Computed properties of Pb3Cd2Te5 (R-3m)

This crystal was built from Pb3Cd2S5 (R-3m; itself made from PbS by substitution) by replacing S by Te.

VASP relaxed the cell in HSE06, with PBE PAW potentials (Cd, Te_GW, Pb_d), a 450 eV cutoff, Gaussian smearing of 0.02 eV, 25% exact exchange screened at 0.2 1/Å, and energies, forces and stresses corrected to twice the k-points along each axis by r2SCAN's change. A copy was also relaxed with r2SCAN (VASP) and the machine-learned potential MACE-MPA-0.

Computing times, on virtual CPUs of a shared Intel Xeon server
Method | k-points | One run
HSE06 (VASP) | 3×3×3 | 7 min on 12 CPUs
r2SCAN (VASP) | 6×6×6 | 3.5 min on 4 CPUs
TM (VASP) | 6×6×6 | 4.4 min on 2 CPUs
LAK (VASP) | 6×6×6 | 30 min on 2 CPUs
MACE-MPA-0 | n/a | under 1 s on 1 CPU
One run is the wall time to compute the 10-atom cell from scratch, at fixed geometry with those k-points, plus any analysis of its bands, orbitals and charges, which differs between methods. Semilocal runs correct the energies, forces and stresses of HSE06 (VASP) for a coarse k-mesh, and a single run's time leaves them out.

Spin-orbit coupling is left out of the properties listed below, though the crystal holds Pb and Te. The HSE06 k-mesh is coarse, which can put its gap about 0.1 eV off.

Method | Band gap (eV) | Formation energy (eV/atom) | Volume per atom (Å³) | Bulk modulus (GPa)
HSE06 | 0.41 | −0.430 | 31.79 | n/a
r2SCAN | 0.24 | −0.459 | 32.06 | n/a
MACE-MPA-0 | n/a | −0.383 | 32.56 | 41

In HSE06 the gap is indirect.

At 0 K, MACE-MPA-0 finds no imaginary vibration in a supercell of 40 atoms.

The crystal is trigonal (R-3m). Its primitive cell in JSON:
{"lattice_angstrom": [[2.2435, 3.8858, 0.0], [-2.2435, 3.8858, 0.0], [0.0, -2.5905, 18.2327]], "species": ["Te", "Te", "Te", "Te", "Te", "Cd", "Cd", "Pb", "Pb", "Pb"], "fractional": [[0.2977, 0.2977, 0.8931], [0.9042, 0.9042, 0.7126], [0.5, 0.5, 0.5], [0.0958, 0.0958, 0.2874], [0.7023, 0.7023, 0.1069], [0.6009, 0.6009, 0.8028], [0.3991, 0.3991, 0.1972], [0.0, 0.0, 0.0], [0.2017, 0.2017, 0.6052], [0.7983, 0.7983, 0.3948]]}